Relaxed structures: Hf2Ti3N5

The amount of Zr in Hf2Ti3N5 was varied, by putting it in place of one Hf atom in cells of 30 and 20 atoms. In each cell the atoms and the lattice relaxed.

Hf2Ti3N5 (C2/m), relaxed in PBEsol (VASP):
{"group": "C2/m", "cell": {"a": 10.17, "b": 3.074, "c": 7.496, "beta": 119.28}, "sites": [["Hf", "4i", 0.0957, 0.5, 0.3915], ["N", "2c", 0, 0, 0.5], ["N", "4i", 0.1019, 0.5, 0.9044], ["N", "4i", 0.2026, 0, 0.2945], ["Ti", "2a", 0, 0, 0], ["Ti", "4i", 0.2079, 0, 0.815]]}

Hf2Ti3N5 (C2/m), relaxed in LAK (VASP):
{"group": "C2/m", "cell": {"a": 10.316, "b": 3.117, "c": 7.611, "beta": 119.09}, "sites": [["Hf", "4i", 0.0943, 0.5, 0.3898], ["N", "2c", 0, 0, 0.5], ["N", "4i", 0.1003, 0.5, 0.9011], ["N", "4i", 0.2028, 0, 0.2985], ["Ti", "2a", 0, 0, 0], ["Ti", "4i", 0.2102, 0, 0.8177]]}

Zr substituting for Hf in Hf2Ti3N5 (C2/m), 16.7% Zr, relaxed in PBEsol (VASP):
30
Lattice="5.094 -4.6141 0.013 5.094 4.6141 0.013 -3.6879 0 6.5308" pbc="T T T"
Ti 5.093 -1.532 0.017
Ti 5.093 1.532 0.017
N 3.703 -3.078 0.633
N 3.695 0 0.608
N 3.703 3.078 0.633
Ti 2.299 -1.53 1.217
Ti 7.377 0 1.236
Ti 2.299 1.53 1.217
N 6.09 -1.561 1.931
N 0.976 0 1.932
N 6.09 1.561 1.931
Hf 4.624 -3.071 2.57
Zr 4.629 0 2.568
Hf 4.624 3.071 2.57
N 3.234 -1.555 3.288
N -1.844 0 3.265
N 3.234 1.555 3.288
Hf 1.868 -3.08 3.985
Hf 1.878 0 3.982
Hf 1.868 3.08 3.985
N 0.43 -1.538 4.613
N 0.43 1.538 4.613
N 5.527 0 4.654
Ti 4.207 -1.539 5.341
Ti -0.892 0 5.324
Ti 4.207 1.539 5.341
N 2.796 -3.073 5.923
N 2.798 0 5.922
N 2.796 3.073 5.923
Ti -3.676 0 6.529

Zr substituting for Hf in Hf2Ti3N5 (C2/m), 25% Zr, relaxed in PBEsol (VASP):
20
Lattice="-5.094 1.5381 -0.0109 0.0007 6.1547 -0.0015 -1.4032 -1.5373 -6.5494" pbc="T T T"
Ti -6.489 0.004 -6.557
Ti -1.406 1.539 -6.546
N -2.805 0.002 -5.952
N -2.793 3.077 -5.928
Ti -4.207 1.537 -5.339
Ti -4.196 4.618 -5.346
N -5.503 3.098 -4.641
N -5.502 6.134 -4.638
Zr -1.872 0.001 -3.993
Hf -1.876 3.079 -3.989
N -3.264 1.555 -3.273
N -3.262 4.601 -3.27
Hf -4.633 3.077 -2.571
Hf -4.622 6.155 -2.578
N -0.968 -0.003 -1.908
N -0.977 3.081 -1.932
Ti -2.296 1.538 -1.219
Ti -2.29 4.616 -1.217
N -3.703 3.079 -0.633
N -3.702 6.153 -0.636

Zr substituting for Hf in Hf2Ti3N5 (C2/m), 25% Zr, relaxed in LAK (VASP):
20
Lattice="-5.1682 1.5603 -0.0163 0.0012 6.2452 -0.0011 -1.4305 -1.5605 -6.6625" pbc="T T T"
Ti -6.575 0.002 -6.677
Ti -1.43 1.557 -6.657
N -2.852 -0.003 -6.046
N -2.835 3.121 -6.014
Ti -4.289 1.556 -5.443
Ti -4.277 4.682 -5.45
N -5.596 3.149 -4.703
N -5.594 6.217 -4.698
Zr -1.91 0.001 -4.079
Hf -1.917 3.124 -4.07
N -3.321 1.581 -3.328
N -3.318 4.663 -3.324
Hf -4.697 3.12 -2.612
Hf -4.684 6.244 -2.621
N -0.97 -0.004 -1.961
N -0.981 3.128 -1.989
Ti -2.322 1.567 -1.227
Ti -2.318 4.691 -1.222
N -3.76 3.128 -0.669
N -3.76 6.243 -0.672
